Relaxed structures: AuCuSn8

Shear strain was applied to AuCuSn8 between [100] and [001]. The strain is the decrease of the right angle between them, in hundredths of a radian. Indices refer to the conventional cell of the ordered crystal (C222). Only the atoms relaxed in the strained cells.

AuCuSn8 (C222), +1.5% shear strain between [100] and [001], relaxed in r2SCAN (VASP):
{"group": "C2", "cell": {"a": 6.409, "b": 11.997, "c": 6.435, "beta": 90.86}, "sites": [["Au", "2a", 0, 0.0072, 0], ["Cu", "2b", 0, 0.5089, 0.5], ["Sn", "4c", 0.1658, 0.6383, 0.8215], ["Sn", "4c", 0.1663, 0.3778, 0.1802], ["Sn", "4c", 0.1797, 0.8794, 0.3369], ["Sn", "4c", 0.18, 0.1366, 0.6649]]}

AuCuSn8 (C222), +1.5% shear strain between [100] and [001], relaxed in PBEsol (GPAW):
{"group": "C2", "cell": {"a": 6.43, "b": 11.588, "c": 6.442, "beta": 90.86}, "sites": [["Au", "2a", 0, 0.0073, 0], ["Cu", "2b", 0, 0.5089, 0.5], ["Sn", "4c", 0.1581, 0.3789, 0.1784], ["Sn", "4c", 0.1582, 0.6372, 0.8236], ["Sn", "4c", 0.173, 0.1349, 0.6624], ["Sn", "4c", 0.173, 0.8811, 0.3396]]}

AuCuSn8 (C222), +3% shear strain between [100] and [001], relaxed in r2SCAN (VASP):
{"group": "C2", "cell": {"a": 6.409, "b": 11.997, "c": 6.436, "beta": 91.72}, "sites": [["Au", "2a", 0, 0.0062, 0], ["Cu", "2b", 0, 0.5101, 0.5], ["Sn", "4c", 0.1657, 0.6385, 0.8224], ["Sn", "4c", 0.1665, 0.3777, 0.1812], ["Sn", "4c", 0.1798, 0.8793, 0.3377], ["Sn", "4c", 0.1802, 0.1366, 0.6659]]}

AuCuSn8 (C222), +3% shear strain between [100] and [001], relaxed in PBEsol (GPAW):
{"group": "C2", "cell": {"a": 6.43, "b": 11.588, "c": 6.443, "beta": 91.72}, "sites": [["Au", "2a", 0, 0.0066, 0], ["Cu", "2b", 0, 0.5096, 0.5], ["Sn", "4c", 0.1582, 0.3788, 0.1793], ["Sn", "4c", 0.1583, 0.6373, 0.8243], ["Sn", "4c", 0.1732, 0.881, 0.3404], ["Sn", "4c", 0.1732, 0.1349, 0.6635]]}

AuCuSn8 (C222), +4.5% shear strain between [100] and [001], relaxed in r2SCAN (VASP):
{"group": "C2", "cell": {"a": 6.41, "b": 11.997, "c": 6.437, "beta": 92.58}, "sites": [["Au", "2a", 0, 0.0054, 0], ["Cu", "2b", 0, 0.511, 0.5], ["Sn", "4c", 0.1658, 0.6388, 0.8231], ["Sn", "4c", 0.1667, 0.3777, 0.1823], ["Sn", "4c", 0.18, 0.8791, 0.3383], ["Sn", "4c", 0.1808, 0.1364, 0.6671]]}

AuCuSn8 (C222), +4.5% shear strain between [100] and [001], relaxed in PBEsol (GPAW):
{"group": "C2", "cell": {"a": 6.431, "b": 11.588, "c": 6.444, "beta": 92.58}, "sites": [["Au", "2a", 0, 0.006, 0], ["Cu", "2b", 0, 0.5103, 0.5], ["Sn", "4c", 0.1584, 0.3787, 0.1805], ["Sn", "4c", 0.1585, 0.6376, 0.8247], ["Sn", "4c", 0.1734, 0.8808, 0.3408], ["Sn", "4c", 0.1737, 0.1349, 0.6647]]}
